Relaxed structures: CsReO4

Films of CsReO4 with (001) faces were cut to different thicknesses. Each has the bulk's composition, and bare surfaces. Indices refer to the conventional cell of the ordered crystal (I41/amd). The in-plane lattice was held at the bulk's, and all atoms relaxed.

CsReO4 (I41/amd), relaxed in r2SCAN (VASP):
{"group": "I4_1/amd", "origin": 2, "cell": {"a": 5.909, "c": 14.762}, "sites": [["Cs", "4a", 0, 0.25, 0.875], ["O", "16h", 0, 0.0083, 0.3075], ["Re", "4b", 0, 0.25, 0.375]]}

CsReO4 (I41/amd), relaxed in PBEsol (GPAW):
{"group": "I4_1/amd", "origin": 2, "cell": {"a": 5.894, "c": 14.618}, "sites": [["Cs", "4b", 0, 0.25, 0.375], ["O", "16h", 0, 0.0096, 0.8074], ["Re", "4a", 0, 0.25, 0.875]]}

The (001) surface of CsReO4 (I41/amd), 7.3 Å film, relaxed in r2SCAN (VASP):
12
Lattice="5.9098 0 0 0 5.9098 0 0 0 18.6625" pbc="T T F"
O 1.53 0 6.577
O 4.38 0 6.577
Cs 0 2.955 7.46
Re 2.955 0 7.571
O 2.955 1.441 8.558
O 2.955 4.469 8.558
O 0 1.441 10.105
O 0 4.469 10.105
Re 0 0 11.091
Cs 2.955 2.955 11.203
O 1.425 0 12.086
O 4.485 0 12.086

The (001) surface of CsReO4 (I41/amd), 7.3 Å film, relaxed in PBEsol (GPAW):
12
Lattice="5.8939 0 0 0 5.8939 0 0 0 18.6625" pbc="T T F"
O 1.534 0 6.57
O 4.36 0 6.57
Cs 0 2.947 7.518
Re 2.947 0 7.556
O 2.947 1.43 8.537
O 2.947 4.464 8.537
O 0 1.43 10.126
O 0 4.464 10.126
Re 0 0 11.106
Cs 2.947 2.947 11.144
O 1.413 0 12.092
O 4.481 0 12.092

The (001) surface of CsReO4 (I41/amd), 11.0 Å film, relaxed in r2SCAN (VASP):
18
Lattice="5.9098 0 0 0 5.9098 0 0 0 22.3258" pbc="T T F"
O 1.527 0 6.515
O 4.382 0 6.515
Re 2.955 0 7.505
Cs 0 2.955 7.484
O 2.955 1.44 8.494
O 2.955 4.47 8.494
O 0 1.428 10.166
O 0 4.482 10.166
Re 0 0 11.163
Cs 2.955 2.955 11.163
O 1.428 0 12.16
O 4.482 0 12.16
O 1.44 2.955 13.832
O 4.47 2.955 13.832
Cs 2.955 0 14.842
Re 0 2.955 14.82
O 0 1.527 15.811
O 0 4.382 15.811

The (001) surface of CsReO4 (I41/amd), 11.0 Å film, relaxed in PBEsol (GPAW):
18
Lattice="5.8939 0 0 0 5.8939 0 0 0 22.3258" pbc="T T F"
O 1.532 0 6.546
O 4.362 0 6.546
Re 2.947 0 7.53
Cs 0 2.947 7.536
O 2.947 1.428 8.512
O 2.947 4.465 8.512
O 0 1.417 10.174
O 0 4.477 10.174
Re 0 0 11.163
Cs 2.947 2.947 11.163
O 1.417 0 12.152
O 4.477 0 12.152
O 1.428 2.947 13.813
O 4.465 2.947 13.813
Cs 2.947 0 14.79
Re 0 2.947 14.796
O 0 1.532 15.78
O 0 4.362 15.78

The (001) surface of CsReO4 (I41/amd), 14.7 Å film, relaxed in r2SCAN (VASP):
24
Lattice="5.9098 0 0 0 5.9098 0 0 0 25.9892" pbc="T T F"
O 1.529 0 6.505
O 4.381 0 6.505
Cs 0 2.955 7.444
Re 2.955 0 7.497
O 2.955 1.44 8.486
O 2.955 4.47 8.486
O 0 1.43 10.119
O 0 4.48 10.119
Re 0 0 11.113
Cs 2.955 2.955 11.168
O 1.427 0 12.112
O 4.483 0 12.112
O 1.427 2.955 13.878
O 4.483 2.955 13.878
Cs 2.955 0 14.821
Re 0 2.955 14.876
O 0 1.525 15.87
O 0 4.385 15.87
O 2.955 1.515 17.503
O 2.955 4.394 17.503
Cs 0 0 18.545
Re 2.955 2.955 18.492
O 1.529 2.955 19.484
O 4.381 2.955 19.484

The (001) surface of CsReO4 (I41/amd), 14.7 Å film, relaxed in PBEsol (GPAW):
24
Lattice="5.8939 0 0 0 5.8939 0 0 0 25.9892" pbc="T T F"
O 1.532 0 6.554
O 4.362 0 6.554
Re 2.947 0 7.539
Cs 0 2.947 7.527
O 2.947 1.429 8.521
O 2.947 4.465 8.521
O 0 1.419 10.157
O 0 4.475 10.157
Re 0 0 11.144
Cs 2.947 2.947 11.172
O 1.415 0 12.135
O 4.479 0 12.135
O 1.415 2.947 13.854
O 4.479 2.947 13.854
Cs 2.947 0 14.817
Re 0 2.947 14.845
O 0 1.528 15.832
O 0 4.366 15.832
O 2.947 1.518 17.468
O 2.947 4.376 17.468
Cs 0 0 18.463
Re 2.947 2.947 18.45
O 1.532 2.947 19.435
O 4.362 2.947 19.435
